TaPbPCl (P3m1)

The starting structure is that of TaPbSe2 (P-6m2), with Se replaced by equal parts of P and Cl in one ordered arrangement.

Structure relaxed by PBE+D3(BJ) in the program VASP.

Computing times, on virtual CPUs of a shared server
Method | k-points | One run
PBE+D3(BJ) (VASP) | 12×12×4 | not given
rSCAN (GPAW) | 12×12×4 | 2.8 min on 4 CPUs
One run is the wall time to compute the 4-atom cell from scratch, at fixed geometry with those k-points, plus any analysis of its bands, orbitals and charges, which differs between methods.

The density of states is a broadened average over interpolated bands, and can be 20% or more from the value at the Fermi level itself. The formation energy's elemental references include orthorhombic P. The Fermi velocity is from interpolated bands, which at times puts it 10 to 20% too low.

Property | PBE+D3(BJ)
Formation energy (eV/atom) | −0.588
Volume per atom (Å³) | 22.54
Density of states at E_F (states/eV per atom) | 0.35
Highest phonon at Γ (cm⁻¹) | 442
Mean Fermi velocity (10⁵ m/s) | 5.1

It has no band gap in PBE+D3(BJ), and the states at the Fermi level are mainly Ta d and Pb p. With 17×17×5 k-points in place of 12×12×4, PBE+D3(BJ) gives a mean Fermi velocity of 4.6 × 10⁵ m/s.

At 0 K, PBE+D3(BJ) finds almost no stiffness against one strain.

The crystal is trigonal (P3m1). Its primitive cell in extended XYZ format, in Å:
4
Lattice="3.3097 0 0 -1.6549 2.8663 0 0 0 9.5057" pbc="T T T"
P 0 0 3.035
Cl 0 0 6.292
Ta 0 1.911 4.579
Pb 0 0 0.353